Crystal record: YBO3 (Pm-3m)

YBO3 was built from YAlO3 (Pm-3m; itself made from LaAlO3 by substitution) by replacing Al by B.

Method
The geometry is from PBEsol (VASP, 520 eV cutoff) under symmetry constraints. Single-point runs followed with the hybrid HSE06@PBE (GPAW) and SCAN (VASP). Values from the machine-learned potential MACE-MPA-0 follow a separate relaxation.

Computing times, on virtual CPUs of a shared server
Method | k-points | One run
PBEsol (VASP) | 10×10×10 | not given
SCAN (VASP) | 10×10×10 | not given
HSE06@PBE (GPAW) | 6×6×6 | 83 s on 4 CPUs
MACE-MPA-0 | n/a | under 1 s on 1 CPU
One run is the wall time to compute the 5-atom cell from scratch, at fixed geometry with those k-points, plus any analysis of its bands, orbitals and charges, which differs between methods.

A machine-learned potential finds that this structure, once disturbed, distorts and gains at least 654 meV per atom.

Structure
data_YBO3
_symmetry_space_group_name_H-M 'Pm-3m'
_symmetry_Int_Tables_number 221
_cell_length_a 3.445
_cell_length_b 3.445
_cell_length_c 3.445
_cell_angle_alpha 90
_cell_angle_beta 90
_cell_angle_gamma 90
loop_
_atom_site_label
_atom_site_fract_x
_atom_site_fract_y
_atom_site_fract_z
O1 0 0 0.5
B1 0 0 0
Y1 0.5 0.5 0.5

B has 6 O at 1.72 Å.

Stability
At 0 K, MACE-MPA-0 finds it unstable, with imaginary vibration at the zone centre (down to 654i cm⁻¹).

Properties
Band gap (eV): PBEsol gives 2.95, HSE06@PBE gives 4.81, SCAN gives 3.38
Formation energy (eV/atom): PBEsol gives −2.470, MACE-MPA-0 gives −2.402
Volume per atom (Å³): PBEsol gives 8.17, MACE-MPA-0 gives 8.58
Bulk modulus (GPa): MACE-MPA-0 gives 235
Harmonic-mean electron mass (m_e): PBEsol gives 0.512, SCAN gives 0.469
Harmonic-mean hole mass (m_e): PBEsol gives 0.69, SCAN gives 0.72

In PBEsol the gap is indirect; the valence edge is mainly O p; the conduction edge is mainly B s.